Relaxed structures: Nb2CS2

The amount of P in a sheet of Nb2CS2 was varied, by putting it in place of one S atom in cells of 35, 20 and 10 atoms. In each cell the atoms and the in-plane lattice relaxed.

A sheet of Nb2CS2, relaxed in r2SCAN (VASP):
5
Lattice="3.2888 0 0 -1.6444 2.8482 0 0 0 18.6538" pbc="T T F"
S 1.644 0.949 6.521
Nb 0 1.899 8.135
C 0 0 9.327
Nb 1.644 0.949 10.519
S 0 1.899 12.133

P substituting for S in a sheet of Nb2CS2, 7.14% P, relaxed in r2SCAN (VASP):
35
Lattice="8.2084 -2.8435 0 -1.6417 8.5305 0 0 0 18.6538" pbc="T T F"
S 6.569 -1.9 6.512
S 4.921 0.948 6.513
S 1.644 0.952 6.512
S -0.005 3.791 6.512
S 3.286 3.795 6.513
S 6.569 3.787 6.513
S 1.642 6.635 6.513
Nb 4.93 -0.944 8.124
Nb 0 1.896 8.118
Nb 3.28 1.9 8.134
Nb 6.565 1.891 8.134
Nb 1.643 4.733 8.124
Nb 4.93 4.74 8.134
Nb -0.006 7.585 8.124
C 0.003 -0.001 9.327
C 3.281 -0.003 9.327
C 6.565 -0.002 9.327
C 1.641 2.846 9.327
C 4.925 2.843 9.326
C 0.003 5.687 9.327
C 3.282 5.69 9.327
Nb 6.596 -1.886 10.516
Nb 4.908 0.944 10.521
Nb 1.619 0.968 10.516
Nb -0.006 3.761 10.516
Nb 3.289 3.808 10.521
Nb 6.579 3.778 10.521
Nb 1.642 6.635 10.515
S 4.932 -0.943 12.137
S 3.272 1.908 12.139
S 6.562 1.879 12.139
S 1.643 4.731 12.137
S 4.942 4.743 12.139
S -0.008 7.586 12.137
P 0 1.896 12.216

P substituting for S in a sheet of Nb2CS2, 7.14% P, relaxed in PBEsol (VASP):
35
Lattice="8.0938 -2.8038 0 -1.6188 8.4113 0 0 0 18.6538" pbc="T T F"
S 6.476 -1.872 6.503
S 1.621 0.937 6.503
S 4.852 0.935 6.501
S -0.003 3.739 6.503
S 3.24 3.742 6.501
S 6.477 3.734 6.501
S 1.619 6.542 6.501
Nb 4.855 -0.927 8.13
Nb 0 1.869 8.125
Nb 3.235 1.873 8.136
Nb 6.473 1.865 8.136
Nb 1.626 4.67 8.13
Nb 4.861 4.673 8.136
Nb -0.006 7.472 8.13
C 0.003 -0.001 9.328
C 3.232 -0.001 9.328
C 6.473 -0.002 9.328
C 1.618 2.806 9.328
C 4.856 2.804 9.327
C 0.004 5.603 9.328
C 3.239 5.613 9.328
Nb 6.493 -1.865 10.505
Nb 1.606 0.948 10.505
Nb 4.841 0.932 10.515
Nb -0.005 3.721 10.505
Nb 6.485 3.726 10.515
Nb 3.243 3.753 10.515
Nb 1.619 6.542 10.514
S 4.869 -0.929 12.15
S 6.472 1.847 12.151
P 0 1.869 12.236
S 3.22 1.883 12.151
S 1.617 4.659 12.15
S 4.877 4.682 12.151
S -0.011 7.485 12.15

P substituting for S in a sheet of Nb2CS2, 12.5% P, relaxed in r2SCAN (VASP):
20
Lattice="6.5634 0 0 -3.2817 5.6841 0 0 0 18.6538" pbc="T T F"
S 1.643 0.946 6.509
S 4.921 0.946 6.509
S 0 3.791 6.509
S 3.282 3.789 6.513
Nb 0 1.895 8.123
Nb 3.282 1.904 8.125
Nb -1.649 4.732 8.125
Nb 1.649 4.732 8.125
C 0 0.008 9.325
C 3.282 0 9.33
C -1.634 2.838 9.325
C 1.634 2.838 9.325
Nb 1.627 0.956 10.515
Nb 4.937 0.956 10.515
Nb 0 3.773 10.515
Nb 3.282 3.789 10.513
S 3.282 1.908 12.142
S -1.653 4.73 12.142
S 1.653 4.73 12.142
P 0 1.895 12.212

P substituting for S in a sheet of Nb2CS2, 12.5% P, relaxed in PBEsol (VASP):
20
Lattice="6.47 0 0 -3.235 5.6032 0 0 0 18.6538" pbc="T T F"
S 1.618 0.934 6.496
S 4.852 0.934 6.496
S 0 3.736 6.496
S 3.235 3.735 6.504
Nb 0 1.868 8.128
Nb 3.235 1.874 8.126
Nb -1.623 4.666 8.126
Nb 1.623 4.666 8.126
C 0 0.007 9.327
C 3.235 0 9.331
C -1.612 2.798 9.327
C 1.612 2.798 9.327
Nb 1.612 0.937 10.508
Nb 4.858 0.937 10.508
Nb 0 3.729 10.508
Nb 3.235 3.735 10.509
P 0 1.868 12.234
S 3.235 1.883 12.155
S -1.631 4.662 12.155
S 1.631 4.662 12.155

P substituting for S in a sheet of Nb2CS2, 25% P, relaxed in r2SCAN (VASP):
10
Lattice="0 5.6969 0 -3.2722 0 0 0 0 18.6538" pbc="T T F"
S -1.636 0.946 6.506
S 0 3.802 6.506
Nb 0 1.912 8.104
Nb -1.636 4.74 8.112
C 0 0.007 9.331
C -1.636 2.84 9.321
Nb -1.636 0.955 10.508
Nb 0 3.771 10.526
S -1.636 4.735 12.139
P 0 1.926 12.219

P substituting for S in a sheet of Nb2CS2, 25% P, relaxed in PBEsol (VASP):
10
Lattice="0 5.6113 0 -3.2262 0 0 0 0 18.6538" pbc="T T F"
S -1.613 0.932 6.492
S 0 3.743 6.496
Nb 0 1.877 8.109
Nb -1.613 4.671 8.11
C 0 0.006 9.332
C -1.613 2.798 9.323
Nb -1.613 0.935 10.502
Nb 0 3.73 10.511
P 0 1.9 12.243
S -1.613 4.658 12.152
